Relaxed structures: La6In2CO

In La6In2CO, one C atom in 4 was replaced by B, N or P. All runs used one cell of 40 atoms, in which the atoms and the lattice relaxed.

La6In2CO (Fm-3m), relaxed in r2SCAN:
{"group": "Fm-3m", "cell": {"a": 10.34}, "sites": [["C", "4a", 0, 0, 0], ["In", "8c", 0.25, 0.25, 0.25], ["La", "24e", 0, 0, 0.2487], ["O", "4b", 0, 0, 0.5]]}

La6In2CO (Fm-3m), relaxed in PBEsol:
{"group": "Fm-3m", "cell": {"a": 10.183}, "sites": [["C", "4a", 0, 0, 0], ["In", "8c", 0.25, 0.25, 0.25], ["La", "24e", 0, 0, 0.2491], ["O", "4b", 0, 0, 0.5]]}

La6In2CO (Fm-3m), relaxed in r2SCAN+rVV10:
{"group": "Fm-3m", "cell": {"a": 10.292}, "sites": [["C", "4a", 0, 0, 0], ["In", "8c", 0.25, 0.25, 0.25], ["La", "24e", 0, 0, 0.2489], ["O", "4b", 0, 0, 0.5]]}

La6In2CO (Fm-3m), relaxed in HSE06:
{"group": "Fm-3m", "cell": {"a": 10.334}, "sites": [["C", "4a", 0, 0, 0], ["In", "8c", 0.25, 0.25, 0.25], ["La", "24e", 0, 0, 0.2484], ["O", "4b", 0, 0, 0.5]]}

La6In2CO (Fm-3m), relaxed in HSEsol:
{"group": "Fm-3m", "cell": {"a": 10.233}, "sites": [["C", "4a", 0, 0, 0], ["In", "8c", 0.25, 0.25, 0.25], ["La", "24e", 0, 0, 0.2489], ["O", "4b", 0, 0, 0.5]]}

B substituting for C in La6In2CO (Fm-3m), 1 in 4, relaxed in r2SCAN:
{"group": "Pm-3m", "cell": {"a": 10.379}, "sites": [["B", "1a", 0, 0, 0], ["C", "3c", 0, 0.5, 0.5], ["In", "8g", 0.251, 0.251, 0.251], ["La", "6e", 0, 0, 0.2531], ["La", "6f", 0.2489, 0.5, 0.5], ["La", "12h", 0, 0.2521, 0.5], ["O", "1b", 0.5, 0.5, 0.5], ["O", "3d", 0, 0, 0.5]]}

B substituting for C in La6In2CO (Fm-3m), 1 in 4, relaxed in PBEsol:
{"group": "Pm-3m", "cell": {"a": 10.219}, "sites": [["B", "1a", 0, 0, 0], ["C", "3c", 0, 0.5, 0.5], ["In", "8g", 0.2509, 0.2509, 0.2509], ["La", "6e", 0, 0, 0.2541], ["La", "6f", 0.2492, 0.5, 0.5], ["La", "12h", 0, 0.2517, 0.5], ["O", "1b", 0.5, 0.5, 0.5], ["O", "3d", 0, 0, 0.5]]}

B substituting for C in La6In2CO (Fm-3m), 1 in 4, relaxed in r2SCAN+rVV10:
{"group": "Pm-3m", "cell": {"a": 10.33}, "sites": [["B", "1a", 0, 0, 0], ["C", "3c", 0, 0.5, 0.5], ["In", "8g", 0.2509, 0.2509, 0.2509], ["La", "6e", 0, 0, 0.2533], ["La", "6f", 0.2491, 0.5, 0.5], ["La", "12h", 0, 0.2518, 0.5], ["O", "1b", 0.5, 0.5, 0.5], ["O", "3d", 0, 0, 0.5]]}

B substituting for C in La6In2CO (Fm-3m), 1 in 4, relaxed in HSE06:
{"group": "Pm-3m", "cell": {"a": 10.374}, "sites": [["B", "1a", 0, 0, 0], ["C", "3c", 0, 0.5, 0.5], ["In", "8g", 0.251, 0.251, 0.251], ["La", "6e", 0, 0, 0.2529], ["La", "6f", 0.2486, 0.5, 0.5], ["La", "12h", 0, 0.2524, 0.5], ["O", "1b", 0.5, 0.5, 0.5], ["O", "3d", 0, 0, 0.5]]}

B substituting for C in La6In2CO (Fm-3m), 1 in 4, relaxed in HSEsol:
{"group": "Pm-3m", "cell": {"a": 10.272}, "sites": [["B", "1a", 0, 0, 0], ["C", "3c", 0, 0.5, 0.5], ["In", "8g", 0.2509, 0.2509, 0.2509], ["La", "6e", 0, 0, 0.2534], ["La", "6f", 0.2491, 0.5, 0.5], ["La", "12h", 0, 0.2518, 0.5], ["O", "1b", 0.5, 0.5, 0.5], ["O", "3d", 0, 0, 0.5]]}

N substituting for C in La6In2CO (Fm-3m), 1 in 4, relaxed in r2SCAN:
{"group": "Pm-3m", "cell": {"a": 10.312}, "sites": [["C", "3c", 0, 0.5, 0.5], ["In", "8g", 0.2492, 0.2492, 0.2492], ["La", "6e", 0, 0, 0.247], ["La", "6f", 0.2488, 0.5, 0.5], ["La", "12h", 0, 0.251, 0.5], ["N", "1a", 0, 0, 0], ["O", "1b", 0.5, 0.5, 0.5], ["O", "3d", 0, 0, 0.5]]}

N substituting for C in La6In2CO (Fm-3m), 1 in 4, relaxed in PBEsol:
{"group": "Pm-3m", "cell": {"a": 10.155}, "sites": [["C", "3c", 0, 0.5, 0.5], ["In", "8g", 0.2493, 0.2493, 0.2493], ["La", "6e", 0, 0, 0.2473], ["La", "6f", 0.2493, 0.5, 0.5], ["La", "12h", 0, 0.2506, 0.5], ["N", "1a", 0, 0, 0], ["O", "1b", 0.5, 0.5, 0.5], ["O", "3d", 0, 0, 0.5]]}

N substituting for C in La6In2CO (Fm-3m), 1 in 4, relaxed in r2SCAN+rVV10:
{"group": "Pm-3m", "cell": {"a": 10.263}, "sites": [["C", "3c", 0, 0.5, 0.5], ["In", "8g", 0.2492, 0.2492, 0.2492], ["La", "6e", 0, 0, 0.2473], ["La", "6f", 0.249, 0.5, 0.5], ["La", "12h", 0, 0.2508, 0.5], ["N", "1a", 0, 0, 0], ["O", "1b", 0.5, 0.5, 0.5], ["O", "3d", 0, 0, 0.5]]}

N substituting for C in La6In2CO (Fm-3m), 1 in 4, relaxed in HSE06:
{"group": "Pm-3m", "cell": {"a": 10.304}, "sites": [["C", "3c", 0, 0.5, 0.5], ["In", "8g", 0.2492, 0.2492, 0.2492], ["La", "6e", 0, 0, 0.2466], ["La", "6f", 0.2486, 0.5, 0.5], ["La", "12h", 0, 0.2513, 0.5], ["N", "1a", 0, 0, 0], ["O", "1b", 0.5, 0.5, 0.5], ["O", "3d", 0, 0, 0.5]]}

N substituting for C in La6In2CO (Fm-3m), 1 in 4, relaxed in HSEsol:
{"group": "Pm-3m", "cell": {"a": 10.203}, "sites": [["C", "3c", 0, 0.5, 0.5], ["In", "8g", 0.2492, 0.2492, 0.2492], ["La", "6e", 0, 0, 0.247], ["La", "6f", 0.2491, 0.5, 0.5], ["La", "12h", 0, 0.2508, 0.5], ["N", "1a", 0, 0, 0], ["O", "1b", 0.5, 0.5, 0.5], ["O", "3d", 0, 0, 0.5]]}

P substituting for C in La6In2CO (Fm-3m), 1 in 4, relaxed in r2SCAN:
{"group": "Pm-3m", "cell": {"a": 10.425}, "sites": [["C", "3c", 0, 0.5, 0.5], ["In", "8g", 0.2508, 0.2508, 0.2508], ["La", "6e", 0, 0, 0.2659], ["La", "6f", 0.2494, 0.5, 0.5], ["La", "12h", 0, 0.2551, 0.5], ["O", "1b", 0.5, 0.5, 0.5], ["O", "3d", 0, 0, 0.5], ["P", "1a", 0, 0, 0]]}

P substituting for C in La6In2CO (Fm-3m), 1 in 4, relaxed in PBEsol:
{"group": "Pm-3m", "cell": {"a": 10.269}, "sites": [["C", "3c", 0, 0.5, 0.5], ["In", "8g", 0.2508, 0.2508, 0.2508], ["La", "6e", 0, 0, 0.2662], ["La", "6f", 0.2495, 0.5, 0.5], ["La", "12h", 0, 0.2544, 0.5], ["O", "1b", 0.5, 0.5, 0.5], ["O", "3d", 0, 0, 0.5], ["P", "1a", 0, 0, 0]]}

P substituting for C in La6In2CO (Fm-3m), 1 in 4, relaxed in r2SCAN+rVV10:
{"group": "Pm-3m", "cell": {"a": 10.376}, "sites": [["C", "3c", 0, 0.5, 0.5], ["In", "8g", 0.2507, 0.2507, 0.2507], ["La", "6e", 0, 0, 0.2659], ["La", "6f", 0.2496, 0.5, 0.5], ["La", "12h", 0, 0.2547, 0.5], ["O", "1b", 0.5, 0.5, 0.5], ["O", "3d", 0, 0, 0.5], ["P", "1a", 0, 0, 0]]}

P substituting for C in La6In2CO (Fm-3m), 1 in 4, relaxed in HSE06:
{"group": "Pm-3m", "cell": {"a": 10.417}, "sites": [["C", "3c", 0, 0.5, 0.5], ["In", "8g", 0.2507, 0.2507, 0.2507], ["La", "6e", 0, 0, 0.2655], ["La", "6f", 0.2492, 0.5, 0.5], ["La", "12h", 0, 0.2555, 0.5], ["O", "1b", 0.5, 0.5, 0.5], ["O", "3d", 0, 0, 0.5], ["P", "1a", 0, 0, 0]]}

P substituting for C in La6In2CO (Fm-3m), 1 in 4, relaxed in HSEsol:
{"group": "Pm-3m", "cell": {"a": 10.315}, "sites": [["C", "3c", 0, 0.5, 0.5], ["In", "8g", 0.2506, 0.2506, 0.2506], ["La", "6e", 0, 0, 0.2657], ["La", "6f", 0.2496, 0.5, 0.5], ["La", "12h", 0, 0.2548, 0.5], ["O", "1b", 0.5, 0.5, 0.5], ["O", "3d", 0, 0, 0.5], ["P", "1a", 0, 0, 0]]}
